Tetragonal Cr3SnO from first principles

Cr3SnO was built from Mn3AgN (Pm-3m) by replacing Ag by Sn, then replacing N by O, then replacing Mn by Cr.

Method
The geometry is from PBE (VASP, 520 eV cutoff) under symmetry constraints. Single-point runs followed with r2SCAN (VASP).

Computing times, on virtual CPUs of a shared server
Method | k-points | One run
PBE (VASP) | 8×8×4 | 3.2 min on 4 CPUs
r2SCAN (VASP) | 8×8×4 | 11 min on 4 CPUs
One run is the wall time to compute the 10-atom cell from scratch, at fixed geometry with those k-points, plus any analysis of its bands, orbitals and charges, which differs between methods.

A machine-learned potential finds that this structure, once disturbed, distorts and gains at least 14 meV per atom. The density of states is a broadened average over interpolated bands, and can be 20% or more from the value at the Fermi level itself. Bulk Cr3SnO was computed with one antiparallel order, which can lower its symmetry. At its relaxed geometry under PBE, the parallel order ends about 210 meV per magnetic atom higher, and no other order was tried.

Properties
Formation energy (eV/atom): PBE gives −0.304
Volume per atom (Å³): PBE gives 13.50
Density of states within 0.4 eV of E_F (states/eV per atom): PBE gives 0.80, r2SCAN gives 0.55

It has no band gap in PBE, and the states at the Fermi level are mainly Cr d.

Stability
The machine-learned potential PET-OMat-S relaxes the crystal into a higher symmetry, or very nearly so.

Structure
The crystal is tetragonal, P-4m2 (No. 115), with a = 4.063 Å, c = 8.179 Å. Its sites are O 2f (1/2, 1/2, 0.250); Cr 2g (0, 1/2, 0.266), 1b (1/2, 1/2, 0), 2g (1/2, 0, 0.234), 1c (1/2, 1/2, 1/2); Sn 1a (0, 0, 0), 1d (0, 0, 1/2).